ZrTiMoCu (F-43m)

The starting structure is a calculated one from the Alexandria database (agm001292152).

The geometry is from r2SCAN (our DFT code, 500 eV cutoff) under symmetry constraints. Values from PBEsol (our DFT code) follow a separate relaxation.

Computing times, on virtual CPUs of a shared AMD EPYC server
Method | k-points | One run
r2SCAN (our DFT code) | 10×10×10 | 20 s on 1 CPU
PBEsol (our DFT code) | 10×10×10 | 18 s on 1 CPU
MS-PBEl (VASP) | 10×10×10 | not given
r2SCAN+D3(BJ)-ATM (our DFT code) | 10×10×10 | 17 s on 1 CPU
HSE06 (our DFT code) | 8×8×8 | 39 s on 4 CPUs
HISS (our DFT code) | 8×8×8 | 38 s on 4 CPUs
RPA@r2SCAN (VASP) | n/a | not given
One run is the wall time to compute the 4-atom cell from scratch, at fixed geometry with those k-points, plus any analysis of its bands, orbitals and charges, which differs between methods. The RPA's time for a cell covers about twenty starts of its program, on the primitive cell and several k-meshes, which count as one run.

The plasma energy is the unscreened one, from the bands' slopes on the Fermi surface, which was sampled on a fine grid of its own, and not on the k-mesh. It is not the plasmon's energy, which is shifted by transitions between bands. Among metals that have been measured, Drude fits to optical data mostly come within 10% of such values for simple and noble metals. They are up to about 40% lower for transition metals and their compounds, and lower still for strongly correlated ones. The resistivity is only the part that phonons cause in a perfect, ordered crystal, by the Boltzmann equation with harmonic phonons and no thermal expansion. ABINIT's is scaled to our DFT code's PBEsol plasma energy. In tests, half of 74 compounds measured 1.1 to 2 times r2SCAN's value, or 1.2 to 2.1 times PBEsol's, in part from their defects. A quarter measured more, carbides often several times as much, and a few about a third less than was computed.

data_ZrTiMoCu
_symmetry_space_group_name_H-M 'F-43m'
_symmetry_Int_Tables_number 216
_cell_length_a 6.403
_cell_length_b 6.403
_cell_length_c 6.403
_cell_angle_alpha 90
_cell_angle_beta 90
_cell_angle_gamma 90
loop_
_atom_site_label
_atom_site_fract_x
_atom_site_fract_y
_atom_site_fract_z
Ti1 0 0 0.5
Cu1 0.25 0.25 0.75
Zr1 0 0 0
Mo1 0.25 0.25 0.25

At 0 K, r2SCAN finds no imaginary vibration in a supercell of 256 atoms. The RPA's numerical error is about 5 meV per atom in a crystal with a clear gap and 15 in one without, or at times three times that, so it doesn't resolve smaller differences. In RPA@r2SCAN (VASP), at the r2SCAN geometry, this crystal's formation energy from the elements is −0.033 eV/atom.

Formation energy (eV/atom): r2SCAN gives −0.062, PBEsol gives −0.071
Volume per atom (Å³): r2SCAN gives 16.41, PBEsol gives 16.00
Resistivity from phonons at 300 K (mean over directions), in μΩ cm: r2SCAN gives 21.6, PBEsol gives 20.7
Drude plasma energy (mean over directions), in eV: r2SCAN gives 4.50, PBEsol gives 4.60

It has no band gap in r2SCAN. It has none in HSE06 or HISS either.